Relaxed structures: BaFeO3

In BaFeO3, one Ba atom in 6 (site 2 of 2) was replaced by K or La. All runs used one cell of 30 atoms, in which the atoms and the lattice relaxed.

K substituting for Ba (site 2 of 2) in BaFeO3 (P63/mmc), 1 in 6, spin-polarized, relaxed in r2SCAN:
30
Lattice="5.6102 0 0 -2.8051 4.8586 0 0 0 13.6407" pbc="T T T"
Fe 0 0 0.06
O 1.452 0.839 1.137
O 4.158 0.839 1.137
O 2.805 3.182 1.137
K 0 3.239 1.249
Fe 2.805 1.62 2.102
Ba 0 0 3.362
O 2.805 0.222 3.421
O 1.595 2.318 3.421
O 4.015 2.318 3.421
Fe 2.805 1.62 4.672
Ba 0 3.239 5.556
O 1.446 0.835 5.684
O 4.164 0.835 5.684
O 2.805 3.189 5.684
Fe 0 0 6.801
O 0 1.677 7.958
O -1.353 4.02 7.958
O 1.353 4.02 7.958
Ba 2.805 1.62 8.054
Fe 0 3.239 8.959
Ba 0 0 10.241
O -1.22 2.534 10.227
O 1.22 2.534 10.227
O 0 4.648 10.227
Fe 0 3.239 11.552
Ba 2.805 1.62 12.457
O 0 1.67 12.481
O -1.359 4.024 12.481
O 1.359 4.024 12.481

K substituting for Ba (site 2 of 2) in BaFeO3 (P63/mmc), 1 in 6, spin-polarized, relaxed in PBEsol:
30
Lattice="5.5582 0 0 -2.7791 4.8135 0 0 0 13.5264" pbc="T T T"
Fe 0 0 0.044
O 1.423 0.821 1.114
O 4.136 0.821 1.114
O 2.779 3.171 1.114
K 0 3.209 1.241
Fe 2.779 1.605 2.084
Ba 0 0 3.331
O 2.779 0.202 3.387
O 1.564 2.306 3.387
O 3.994 2.306 3.387
Fe 2.779 1.605 4.63
Ba 0 3.209 5.514
O 1.424 0.822 5.645
O 4.134 0.822 5.645
O 2.779 3.169 5.645
Fe 0 0 6.749
O 0 1.65 7.882
O -1.35 3.989 7.882
O 1.35 3.989 7.882
Ba 2.779 1.605 7.986
Fe 0 3.209 8.89
O -1.226 2.501 10.147
O 1.226 2.501 10.147
O 0 4.625 10.147
Ba 0 0 10.154
Fe 0 3.209 11.458
O 0 1.631 12.392
Ba 2.779 1.605 12.352
O -1.367 3.998 12.392
O 1.367 3.998 12.392

La substituting for Ba (site 2 of 2) in BaFeO3 (P63/mmc), 1 in 6, spin-polarized, relaxed in r2SCAN:
30
Lattice="5.5891 0 0 -2.7945 4.8403 0 0 0 13.6384" pbc="T T T"
Fe 0 0 0.014
O 1.438 0.83 1.132
O 4.151 0.83 1.132
La 0 3.227 1.068
O 2.795 3.18 1.132
Fe 2.795 1.613 2.148
Ba 0 0 3.42
O 2.795 0.179 3.354
O 1.553 2.33 3.354
O 4.036 2.33 3.354
Fe 2.795 1.613 4.68
Ba 0 3.227 5.582
O 1.447 0.835 5.666
O 4.142 0.835 5.666
O 2.795 3.17 5.666
Fe 0 0 6.827
Ba 2.795 1.613 8.045
O 0 1.66 7.96
O -1.357 4.01 7.96
O 1.357 4.01 7.96
Fe 0 3.227 8.956
Ba 0 0 10.229
O -1.22 2.523 10.253
O 1.22 2.523 10.253
O 0 4.635 10.253
Fe 0 3.227 11.5
Ba 2.795 1.613 12.373
O 0 1.704 12.606
O -1.319 3.988 12.606
O 1.319 3.988 12.606

La substituting for Ba (site 2 of 2) in BaFeO3 (P63/mmc), 1 in 6, spin-polarized, relaxed in PBEsol:
30
Lattice="5.5411 0 0 -2.7705 4.7987 0 0 0 13.497" pbc="T T T"
Fe 0 0 0.018
O 1.417 0.818 1.111
O 4.124 0.818 1.111
La 0 3.199 1.102
O 2.771 3.162 1.111
Fe 2.771 1.6 2.121
O 2.771 0.145 3.309
O 1.511 2.327 3.309
O 4.03 2.327 3.309
Ba 0 0 3.386
Fe 2.771 1.6 4.626
Ba 0 3.199 5.52
O 1.424 0.822 5.615
O 4.117 0.822 5.615
O 2.771 3.155 5.615
Fe 0 0 6.748
O 0 1.636 7.869
O -1.354 3.981 7.869
O 1.354 3.981 7.869
Ba 2.771 1.6 7.961
Fe 0 3.199 8.863
Ba 0 0 10.122
O -1.231 2.488 10.148
O 1.231 2.488 10.148
O 0 4.621 10.148
Fe 0 3.199 11.393
Ba 2.771 1.6 12.248
O 0 1.682 12.481
O -1.314 3.958 12.481
O 1.314 3.958 12.481
